Relaxed structures: K2SrOsO6

In K2SrOsO6, every K atom was replaced by Li, Na or Rb. Each began in the structure of K2SrOsO6, and the atoms and the lattice relaxed within its symmetry.

K2SrOsO6 (Fm-3m), relaxed in vdW-DF3-opt2 (Quantum ESPRESSO):
{"group": "Fm-3m", "cell": {"a": 8.548}, "sites": [["K", "8c", 0.25, 0.25, 0.25], ["O", "24e", 0, 0, 0.2831], ["Os", "4b", 0, 0, 0.5], ["Sr", "4a", 0, 0, 0]]}

K2SrOsO6 (Fm-3m), relaxed in r2SCAN (VASP):
{"group": "Fm-3m", "cell": {"a": 8.577}, "sites": [["K", "8c", 0.25, 0.25, 0.25], ["O", "24e", 0, 0, 0.2838], ["Os", "4b", 0, 0, 0.5], ["Sr", "4a", 0, 0, 0]]}

K2SrOsO6 (Fm-3m), relaxed in HSE06 (VASP):
{"group": "Fm-3m", "cell": {"a": 8.583}, "sites": [["K", "8c", 0.25, 0.25, 0.25], ["O", "24e", 0, 0, 0.2852], ["Os", "4b", 0, 0, 0.5], ["Sr", "4a", 0, 0, 0]]}

Li2SrOsO6 (Fm-3m), unstable to distortion according to a learned potential, relaxed in vdW-DF3-opt2 (Quantum ESPRESSO):
{"group": "Fm-3m", "cell": {"a": 8.45}, "sites": [["Li", "8c", 0.25, 0.25, 0.25], ["O", "24e", 0, 0, 0.2814], ["Os", "4b", 0, 0, 0.5], ["Sr", "4a", 0, 0, 0]]}

Li2SrOsO6 (Fm-3m), unstable to distortion according to a learned potential, relaxed in r2SCAN (VASP):
{"group": "Fm-3m", "cell": {"a": 8.468}, "sites": [["Li", "8c", 0.25, 0.25, 0.25], ["O", "24e", 0, 0, 0.2819], ["Os", "4b", 0, 0, 0.5], ["Sr", "4a", 0, 0, 0]]}

Li2SrOsO6 (Fm-3m), unstable to distortion according to a learned potential, relaxed in HSE06 (VASP):
{"group": "Fm-3m", "cell": {"a": 8.452}, "sites": [["Li", "8c", 0.25, 0.25, 0.25], ["O", "24e", 0, 0, 0.2828], ["Os", "4b", 0, 0, 0.5], ["Sr", "4a", 0, 0, 0]]}

Na2SrOsO6 (Fm-3m), unstable to distortion according to a learned potential, relaxed in vdW-DF3-opt2 (Quantum ESPRESSO):
{"group": "Fm-3m", "cell": {"a": 8.478}, "sites": [["Na", "8c", 0.25, 0.25, 0.25], ["O", "24e", 0, 0, 0.2819], ["Os", "4b", 0, 0, 0.5], ["Sr", "4a", 0, 0, 0]]}

Na2SrOsO6 (Fm-3m), unstable to distortion according to a learned potential, relaxed in r2SCAN (VASP):
{"group": "Fm-3m", "cell": {"a": 8.496}, "sites": [["Na", "8c", 0.25, 0.25, 0.25], ["O", "24e", 0, 0, 0.2823], ["Os", "4b", 0, 0, 0.5], ["Sr", "4a", 0, 0, 0]]}

Na2SrOsO6 (Fm-3m), unstable to distortion according to a learned potential, relaxed in HSE06 (VASP):
{"group": "Fm-3m", "cell": {"a": 8.49}, "sites": [["Na", "8c", 0.25, 0.25, 0.25], ["O", "24e", 0, 0, 0.2835], ["Os", "4b", 0, 0, 0.5], ["Sr", "4a", 0, 0, 0]]}

Rb2SrOsO6 (Fm-3m), relaxed in vdW-DF3-opt2 (Quantum ESPRESSO):
{"group": "Fm-3m", "cell": {"a": 8.617}, "sites": [["O", "24e", 0, 0, 0.2844], ["Os", "4b", 0, 0, 0.5], ["Rb", "8c", 0.25, 0.25, 0.25], ["Sr", "4a", 0, 0, 0]]}

Rb2SrOsO6 (Fm-3m), relaxed in r2SCAN (VASP):
{"group": "Fm-3m", "cell": {"a": 8.653}, "sites": [["O", "24e", 0, 0, 0.2852], ["Os", "4b", 0, 0, 0.5], ["Rb", "8c", 0.25, 0.25, 0.25], ["Sr", "4a", 0, 0, 0]]}

Rb2SrOsO6 (Fm-3m), relaxed in HSE06 (VASP):
{"group": "Fm-3m", "cell": {"a": 8.659}, "sites": [["O", "24e", 0, 0, 0.2867], ["Os", "4b", 0, 0, 0.5], ["Rb", "8c", 0.25, 0.25, 0.25], ["Sr", "4a", 0, 0, 0]]}

Rb2SrOsO6 (Fm-3m), held on the lattice of K2SrOsO6, relaxed in PBEsol (VASP):
{"group": "Fm-3m", "cell": {"a": 8.556}, "sites": [["O", "24e", 0, 0, 0.2829], ["Os", "4b", 0, 0, 0.5], ["Rb", "8c", 0.25, 0.25, 0.25], ["Sr", "4a", 0, 0, 0]]}

Rb2SrOsO6 (Fm-3m), held on the lattice of K2SrOsO6, relaxed in vdW-DF3-opt2 (Quantum ESPRESSO):
{"group": "Fm-3m", "cell": {"a": 8.548}, "sites": [["O", "24e", 0, 0, 0.2833], ["Os", "4b", 0, 0, 0.5], ["Rb", "8c", 0.25, 0.25, 0.25], ["Sr", "4a", 0, 0, 0]]}

Rb2SrOsO6 (Fm-3m), held on the lattice of K2SrOsO6, relaxed in r2SCAN (VASP):
{"group": "Fm-3m", "cell": {"a": 8.577}, "sites": [["O", "24e", 0, 0, 0.2839], ["Os", "4b", 0, 0, 0.5], ["Rb", "8c", 0.25, 0.25, 0.25], ["Sr", "4a", 0, 0, 0]]}

Rb2SrOsO6 (Fm-3m), held on the lattice of K2SrOsO6, relaxed in HSE06 (VASP):
{"group": "Fm-3m", "cell": {"a": 8.583}, "sites": [["O", "24e", 0, 0, 0.2853], ["Os", "4b", 0, 0, 0.5], ["Rb", "8c", 0.25, 0.25, 0.25], ["Sr", "4a", 0, 0, 0]]}
